Relaxed structures: RuIr

In RuIr, every Ir atom was replaced by Ni or Ag. Each began in the structure of RuIr, and the atoms and the lattice relaxed within its symmetry.

RuAg (P4/mmm), spin-polarized, unstable to distortion according to a learned potential, relaxed in PBEsol (VASP):
{"group": "P4/mmm", "cell": {"a": 2.616, "c": 4.367}, "sites": [["Ag", "1d", 0.5, 0.5, 0.5], ["Ru", "1a", 0, 0, 0]]}

RuAg (P4/mmm), held on the lattice of RuIr, relaxed in PBEsol (VASP):
{"group": "P4/mmm", "cell": {"a": 2.682, "c": 3.805}, "sites": [["Ag", "1d", 0.5, 0.5, 0.5], ["Ru", "1a", 0, 0, 0]]}
